Relaxed structures: GaAlBN3

One point defect at a time was put into GaAlBN3: N vacancy (site 1 of 3); Al-on-Ga antisite; B interstitial. The perfect cell has 24 atoms. Its lattice was held, and the atoms relaxed.

GaAlBN3 (Cmc21), relaxed in r2SCAN:
{"group": "Cmc2_1", "cell": {"a": 2.947, "b": 15.443, "c": 4.8}, "sites": [["Al", "4a", 0, 0.4466, 0.4934], ["B", "4a", 0, 0.1132, 0.5098], ["Ga", "4a", 0, 0.2223, 0.0067], ["N", "4a", 0, 0.1094, 0.837], ["N", "4a", 0, 0.2071, 0.4016], ["N", "4a", 0, 0.435, 0.8916]]}

GaAlBN3 (Cmc21), relaxed in PBEsol:
{"group": "Cmc2_1", "cell": {"a": 2.938, "b": 15.451, "c": 4.806}, "sites": [["Al", "4a", 0, 0.4466, 0.4944], ["B", "4a", 0, 0.1129, 0.5091], ["Ga", "4a", 0, 0.2222, 0.0066], ["N", "4a", 0, 0.1095, 0.8356], ["N", "4a", 0, 0.2067, 0.4011], ["N", "4a", 0, 0.4345, 0.8933]]}

GaAlBN3 (Cmc21), relaxed in r2SCAN+D3(BJ)-ATM:
{"group": "Cmc2_1", "cell": {"a": 2.94, "b": 15.416, "c": 4.791}, "sites": [["Al", "4a", 0, 0.4467, 0.0064], ["B", "4a", 0, 0.1131, 0.9903], ["Ga", "4a", 0, 0.2222, 0.4934], ["N", "4a", 0, 0.1093, 0.663], ["N", "4a", 0, 0.2071, 0.0985], ["N", "4a", 0, 0.435, 0.6084]]}

A neutral N vacancy (site 1 of 3) in GaAlBN3 (Cmc21), 24-atom cell, spin-polarized, relaxed in r2SCAN:
23
Lattice="-2.9471 0 4.7998 -2.9471 0 -4.7998 -1.4736 -7.7214 0" pbc="T T T"
N -2.946 -1.657 -3.214
N -4.401 -4.561 -2.866
Al -4.428 -0.697 -2.515
Ga -2.952 -3.377 -2.382
B -4.163 -5.951 -2.302
N -4.382 -6.058 -0.788
N -4.423 -0.979 -0.568
N -5.891 -3.215 -0.47
N -2.95 -3.204 -0.481
N -1.475 -1.028 -0.537
Al -5.896 -6.898 -0.069
Ga -4.412 -4.302 0.042
Ga -1.482 -4.302 0.034
B -2.929 -1.753 0.032
B -5.908 -1.745 0.021
Al -2.949 -6.938 0.122
N -2.947 -1.712 1.603
N -5.893 -6.711 1.877
N -4.438 -4.562 1.941
Ga -2.942 -3.459 2.44
Al -4.413 -0.827 2.365
B -4.678 -5.952 2.5
N -4.463 -6.059 4.015

A neutral N vacancy (site 1 of 3) in GaAlBN3 (Cmc21), 24-atom cell, spin-polarized, relaxed in PBEsol:
23
Lattice="-2.9381 0 4.8061 -2.9381 0 -4.8061 -1.4691 -7.7255 0" pbc="T T T"
N -2.94 -1.656 -3.225
N -4.388 -4.569 -2.872
Al -4.417 -0.693 -2.512
Ga -2.942 -3.375 -2.386
B -4.144 -5.949 -2.303
N -4.37 -6.062 -0.799
N -4.407 -0.992 -0.559
N -5.873 -3.212 -0.471
N -2.941 -3.2 -0.485
N -1.471 -1.034 -0.53
Al -5.877 -6.905 -0.065
Ga -4.396 -4.307 0.042
Ga -1.479 -4.306 0.034
B -5.889 -1.741 0.018
B -2.924 -1.748 0.028
Al -2.939 -6.937 0.133
N -2.938 -1.716 1.599
N -5.876 -6.715 1.879
N -4.423 -4.572 1.941
Ga -2.933 -3.459 2.444
Al -4.4 -0.829 2.375
B -4.669 -5.952 2.506
N -4.448 -6.063 4.011

A neutral N vacancy (site 1 of 3) in GaAlBN3 (Cmc21), 24-atom cell, spin-polarized, relaxed in r2SCAN+D3(BJ)-ATM:
23
Lattice="-2.9399 0 4.7911 -2.9399 0 -4.7911 -1.47 -7.708 0" pbc="T T T"
N -2.939 -1.654 -3.21
N -4.391 -4.554 -2.86
Al -4.417 -0.692 -2.513
Ga -2.945 -3.369 -2.378
B -4.153 -5.938 -2.293
N -4.37 -6.047 -0.782
N -4.413 -0.978 -0.569
N -5.876 -3.21 -0.469
N -2.942 -3.198 -0.481
N -1.472 -1.03 -0.541
Al -5.882 -6.887 -0.068
Ga -4.4 -4.295 0.043
Ga -1.479 -4.294 0.035
B -5.892 -1.741 0.018
B -2.921 -1.75 0.029
Al -2.942 -6.932 0.123
N -2.939 -1.709 1.598
N -5.879 -6.7 1.875
N -4.426 -4.555 1.938
Ga -2.935 -3.451 2.435
Al -4.402 -0.827 2.359
B -4.668 -5.939 2.501
N -4.454 -6.048 4.011

A neutral Al-on-Ga antisite in GaAlBN3 (Cmc21), 24-atom cell, relaxed in r2SCAN:
24
Lattice="-2.9471 0 4.7998 -2.9471 0 -4.7998 -1.4736 -7.7214 0" pbc="T T T"
N -2.947 -1.69 -3.179
N -4.421 -4.524 -2.927
B -4.42 -5.968 -2.362
Ga -2.954 -3.438 -2.369
Al -4.422 -0.825 -2.431
N -4.421 -6.029 -0.79
N -5.922 -3.221 -0.46
N -2.919 -3.22 -0.461
N -4.424 -1.008 -0.519
N -1.469 -1.001 -0.518
Al -5.897 -6.893 -0.033
Al -2.945 -6.889 -0.032
Ga -4.421 -4.289 0.035
Al -1.473 -4.278 0.019
B -5.897 -1.756 0.047
B -2.945 -1.757 0.049
N -2.948 -1.692 1.619
N -5.89 -6.718 1.885
N -2.952 -6.718 1.886
N -4.421 -4.522 1.931
Ga -2.941 -3.439 2.432
Al -4.42 -0.825 2.369
B -4.421 -5.968 2.458
N -4.42 -5.99 4.039

A neutral Al-on-Ga antisite in GaAlBN3 (Cmc21), 24-atom cell, relaxed in PBEsol:
24
Lattice="-2.9381 0 4.8061 -2.9381 0 -4.8061 -1.4691 -7.7255 0" pbc="T T T"
N -2.937 -1.694 -3.191
N -4.407 -4.534 -2.932
B -4.407 -5.975 -2.368
Ga -2.945 -3.439 -2.373
Al -4.408 -0.826 -2.43
N -4.407 -6.03 -0.797
N -5.902 -3.214 -0.464
N -2.913 -3.214 -0.465
N -4.41 -1.015 -0.511
N -1.466 -1.01 -0.51
Al -5.879 -6.896 -0.028
Al -2.936 -6.894 -0.027
Ga -4.407 -4.292 0.035
Al -1.469 -4.281 0.016
B -5.877 -1.752 0.043
B -2.937 -1.752 0.044
N -2.939 -1.696 1.615
N -5.871 -6.714 1.896
N -2.943 -6.714 1.897
N -4.407 -4.53 1.933
Ga -2.931 -3.44 2.434
Al -4.406 -0.826 2.377
B -4.407 -5.977 2.458
N -4.407 -5.994 4.037

A neutral Al-on-Ga antisite in GaAlBN3 (Cmc21), 24-atom cell, relaxed in r2SCAN+D3(BJ)-ATM:
24
Lattice="-2.9399 0 4.7911 -2.9399 0 -4.7911 -1.47 -7.708 0" pbc="T T T"
N -2.939 -1.687 -3.173
N -4.41 -4.517 -2.922
B -4.41 -5.959 -2.359
Ga -2.947 -3.431 -2.365
Al -4.411 -0.823 -2.426
N -4.41 -6.019 -0.788
N -5.907 -3.215 -0.46
N -2.912 -3.214 -0.46
N -4.413 -1.006 -0.518
N -1.466 -1 -0.517
Al -5.882 -6.881 -0.032
Al -2.937 -6.878 -0.031
Ga -4.41 -4.282 0.034
Al -1.47 -4.271 0.018
B -5.882 -1.751 0.046
B -2.938 -1.752 0.048
N -2.941 -1.689 1.616
N -5.875 -6.707 1.882
N -2.945 -6.706 1.883
N -4.41 -4.514 1.927
Ga -2.933 -3.432 2.427
Al -4.409 -0.824 2.366
B -4.41 -5.959 2.453
N -4.41 -5.98 4.032

A neutral B interstitial in GaAlBN3 (Cmc21), 24-atom cell, spin-polarized, relaxed in r2SCAN:
25
Lattice="-2.9471 0 4.7998 -2.9471 0 -4.7998 -1.4736 -7.7214 0" pbc="T T T"
B -3.244 -1.839 -4.697
N -3.09 -1.795 -3.155
N -3.254 -6.82 -2.978
N -4.472 -4.528 -2.922
B -4.405 -5.969 -2.403
Ga -3.003 -3.489 -2.367
N -4.376 -5.918 -0.819
B -5.066 -1.076 -0.674
N -3.792 -0.695 -0.723
N -6.001 -3.275 -0.503
N -2.984 -3.175 -0.501
N -1.533 -1.07 -0.446
Al -2.934 -6.882 -0.152
Al -5.802 -6.738 0.022
Ga -1.563 -4.329 0
Ga -4.457 -4.213 0.02
B -2.845 -1.696 0.003
N -3.069 -1.677 1.541
N -3.033 -6.649 1.772
N -4.437 -4.519 1.905
Al -1.553 -0.746 2.169
B -4.15 -5.875 2.444
Ga -2.965 -3.382 2.397
Al -4.553 -0.87 2.363
N -4.356 -6.057 3.937

A neutral B interstitial in GaAlBN3 (Cmc21), 24-atom cell, spin-polarized, relaxed in PBEsol:
25
Lattice="-2.9381 0 4.8061 -2.9381 0 -4.8061 -1.4691 -7.7255 0" pbc="T T T"
B -3.239 -1.839 -4.714
N -3.008 -1.746 -3.177
N -4.459 -4.522 -2.929
B -4.422 -5.945 -2.4
Ga -3.001 -3.455 -2.383
N -4.36 -5.915 -0.838
B -5.081 -1.037 -0.706
N -3.786 -0.718 -0.71
N -6 -3.268 -0.497
N -2.993 -3.176 -0.511
N -1.542 -1.085 -0.433
Al -2.944 -6.897 -0.116
Al -5.789 -6.73 -0.02
Ga -1.579 -4.342 -0.008
Ga -4.46 -4.214 0.029
B -2.843 -1.724 0.008
N -3.019 -1.719 1.547
N -2.967 -6.65 1.792
N -5.917 -6.728 1.874
N -4.459 -4.532 1.907
Al -1.518 -0.75 2.155
B -4.39 -5.983 2.396
Ga -2.988 -3.43 2.409
Al -4.449 -0.857 2.394
N -4.382 -6.075 3.963

A neutral B interstitial in GaAlBN3 (Cmc21), 24-atom cell, spin-polarized, relaxed in r2SCAN+D3(BJ)-ATM:
25
Lattice="-2.9399 0 4.7911 -2.9399 0 -4.7911 -1.47 -7.708 0" pbc="T T T"
B -3.234 -1.836 -4.689
N -3.079 -1.79 -3.149
N -3.231 -6.802 -2.967
N -4.462 -4.52 -2.917
B -4.397 -5.958 -2.399
Ga -2.997 -3.482 -2.363
N -4.365 -5.906 -0.817
B -5.052 -1.074 -0.675
N -3.78 -0.69 -0.725
N -5.988 -3.269 -0.502
N -2.978 -3.168 -0.501
N -1.528 -1.068 -0.445
Al -2.928 -6.871 -0.151
Al -5.787 -6.726 0.022
Ga -1.562 -4.324 -0.002
Ga -4.448 -4.206 0.021
B -2.839 -1.693 0.003
N -3.061 -1.675 1.537
N -3.021 -6.638 1.77
N -4.429 -4.513 1.902
Al -1.548 -0.746 2.163
B -4.153 -5.874 2.436
Ga -2.961 -3.377 2.392
Al -4.539 -0.867 2.362
N -4.347 -6.05 3.932
